Relaxed structures: BaSr2Hg4

Biaxial strain was applied to BaSr2Hg4 in the (001) plane. Positive strain is tensile. Indices refer to the conventional cell of the ordered crystal (Immm). The atoms and the rest of the lattice relaxed, so that the only stress is the imposed one.

BaSr2Hg4 (Immm), -1.5% biaxial strain in the (001) plane, relaxed in r2SCAN:
{"group": "Immm", "cell": {"a": 4.247, "b": 4.956, "c": 21.633}, "sites": [["Ba", "2a", 0, 0, 0], ["Hg", "4i", 0, 0, 0.4317], ["Hg", "4j", 0, 0.5, 0.3507], ["Sr", "4j", 0, 0.5, 0.1877]]}

BaSr2Hg4 (Immm), -1.5% biaxial strain in the (001) plane, relaxed in PBEsol:
{"group": "Immm", "cell": {"a": 4.148, "b": 4.905, "c": 21.405}, "sites": [["Ba", "2a", 0, 0, 0], ["Hg", "4i", 0, 0, 0.4319], ["Hg", "4j", 0, 0.5, 0.3519], ["Sr", "4j", 0, 0.5, 0.1886]]}

BaSr2Hg4 (Immm), -1.5% biaxial strain in the (001) plane, relaxed in HSE06:
{"group": "Immm", "cell": {"a": 4.286, "b": 4.996, "c": 21.861}, "sites": [["Ba", "2a", 0, 0, 0], ["Hg", "4i", 0, 0, 0.432], ["Hg", "4j", 0, 0.5, 0.3524], ["Sr", "4j", 0, 0.5, 0.1882]]}

BaSr2Hg4 (Immm), -3% biaxial strain in the (001) plane, relaxed in r2SCAN:
{"group": "Immm", "cell": {"a": 4.183, "b": 4.88, "c": 21.987}, "sites": [["Ba", "2a", 0, 0, 0], ["Hg", "4i", 0, 0, 0.4318], ["Hg", "4j", 0, 0.5, 0.3508], ["Sr", "4j", 0, 0.5, 0.1883]]}

BaSr2Hg4 (Immm), -3% biaxial strain in the (001) plane, relaxed in PBEsol:
{"group": "Immm", "cell": {"a": 4.085, "b": 4.831, "c": 21.743}, "sites": [["Ba", "2a", 0, 0, 0], ["Hg", "4i", 0, 0, 0.432], ["Hg", "4j", 0, 0.5, 0.352], ["Sr", "4j", 0, 0.5, 0.1892]]}

BaSr2Hg4 (Immm), -3% biaxial strain in the (001) plane, relaxed in HSE06:
{"group": "Immm", "cell": {"a": 4.22, "b": 4.919, "c": 22.209}, "sites": [["Ba", "2a", 0, 0, 0], ["Hg", "4i", 0, 0, 0.4319], ["Hg", "4j", 0, 0.5, 0.3527], ["Sr", "4j", 0, 0.5, 0.189]]}

BaSr2Hg4 (Immm), -4.5% biaxial strain in the (001) plane, relaxed in r2SCAN:
{"group": "Immm", "cell": {"a": 4.118, "b": 4.805, "c": 22.374}, "sites": [["Ba", "2a", 0, 0, 0], ["Hg", "4i", 0, 0, 0.4316], ["Hg", "4j", 0, 0.5, 0.3511], ["Sr", "4j", 0, 0.5, 0.1891]]}

BaSr2Hg4 (Immm), -4.5% biaxial strain in the (001) plane, relaxed in PBEsol:
{"group": "Immm", "cell": {"a": 4.022, "b": 4.756, "c": 22.123}, "sites": [["Ba", "2a", 0, 0, 0], ["Hg", "4i", 0, 0, 0.4321], ["Hg", "4j", 0, 0.5, 0.3524], ["Sr", "4j", 0, 0.5, 0.1899]]}

BaSr2Hg4 (Immm), -4.5% biaxial strain in the (001) plane, relaxed in HSE06:
{"group": "Immm", "cell": {"a": 4.155, "b": 4.843, "c": 22.565}, "sites": [["Ba", "2a", 0, 0, 0], ["Hg", "4i", 0, 0, 0.4318], ["Hg", "4j", 0, 0.5, 0.3531], ["Sr", "4j", 0, 0.5, 0.1897]]}

BaSr2Hg4 (Immm), -4.5% biaxial strain in the (001) plane, other dimensions held, relaxed in r2SCAN:
{"group": "Immm", "cell": {"a": 4.118, "b": 4.805, "c": 21.32}, "sites": [["Ba", "2a", 0, 0, 0], ["Hg", "4i", 0, 0, 0.4315], ["Hg", "4j", 0, 0.5, 0.35], ["Sr", "4j", 0, 0.5, 0.1894]]}

BaSr2Hg4 (Immm), -4.5% biaxial strain in the (001) plane, other dimensions held, relaxed in PBEsol:
{"group": "Immm", "cell": {"a": 4.022, "b": 4.756, "c": 21.097}, "sites": [["Ba", "2a", 0, 0, 0], ["Hg", "4i", 0, 0, 0.4317], ["Hg", "4j", 0, 0.5, 0.351], ["Sr", "4j", 0, 0.5, 0.1905]]}

BaSr2Hg4 (Immm), -4.5% biaxial strain in the (001) plane, other dimensions held, relaxed in HSE06:
{"group": "Immm", "cell": {"a": 4.155, "b": 4.843, "c": 21.529}, "sites": [["Ba", "2a", 0, 0, 0], ["Hg", "4i", 0, 0, 0.4317], ["Hg", "4j", 0, 0.5, 0.3518], ["Sr", "4j", 0, 0.5, 0.1899]]}
